Relaxed structures: Ba2FeNbO6

Biaxial strain was applied to Ba2FeNbO6 in the (001) plane. Positive strain is tensile. The atoms and the rest of the lattice relaxed, so that the only stress is the imposed one.

Ba2FeNbO6 (P4/mmm), -3% biaxial strain in the (001) plane, spin-polarized, not the ground state, relaxed in PBEsol (GPAW):
{"group": "P4/mmm", "cell": {"a": 3.871, "c": 8.519}, "sites": [["Ba", "2h", 0.5, 0.5, 0.2704], ["Fe", "1b", 0, 0, 0.5], ["Nb", "1a", 0, 0, 0], ["O", "2e", 0, 0.5, 0.5], ["O", "2f", 0, 0.5, 0], ["O", "2g", 0, 0, 0.2325]]}

Ba2FeNbO6 (P4/mmm), -1.5% biaxial strain in the (001) plane, spin-polarized, not the ground state, relaxed in PBEsol (GPAW):
{"group": "P4/mmm", "cell": {"a": 3.931, "c": 8.371}, "sites": [["Ba", "2h", 0.5, 0.5, 0.2701], ["Fe", "1b", 0, 0, 0.5], ["Nb", "1a", 0, 0, 0], ["O", "2e", 0, 0.5, 0.5], ["O", "2f", 0, 0.5, 0], ["O", "2g", 0, 0, 0.2351]]}

Ba2FeNbO6 (P4/mmm), +1.5% biaxial strain in the (001) plane, spin-polarized, not the ground state, relaxed in PBEsol (GPAW):
{"group": "P4/mmm", "cell": {"a": 4.051, "c": 8.127}, "sites": [["Ba", "2h", 0.5, 0.5, 0.2701], ["Fe", "1b", 0, 0, 0.5], ["Nb", "1a", 0, 0, 0], ["O", "2e", 0, 0.5, 0.5], ["O", "2f", 0, 0.5, 0], ["O", "2g", 0, 0, 0.2392]]}

Ba2FeNbO6 (P4/mmm), +3% biaxial strain in the (001) plane, spin-polarized, not the ground state, relaxed in PBEsol (GPAW):
{"group": "P4/mmm", "cell": {"a": 4.111, "c": 8.002}, "sites": [["Ba", "2h", 0.5, 0.5, 0.2698], ["Fe", "1b", 0, 0, 0.5], ["Nb", "1a", 0, 0, 0], ["O", "2e", 0, 0.5, 0.5], ["O", "2f", 0, 0.5, 0], ["O", "2g", 0, 0, 0.2417]]}

Ba2FeNbO6 (P4/mmm), +3% biaxial strain in the (001) plane, other dimensions held, spin-polarized, not the ground state, relaxed in PBEsol (GPAW):
{"group": "P4/mmm", "cell": {"a": 4.111, "c": 8.242}, "sites": [["Ba", "2h", 0.5, 0.5, 0.2701], ["Fe", "1b", 0, 0, 0.5], ["Nb", "1a", 0, 0, 0], ["O", "2e", 0, 0.5, 0.5], ["O", "2f", 0, 0.5, 0], ["O", "2g", 0, 0, 0.2363]]}
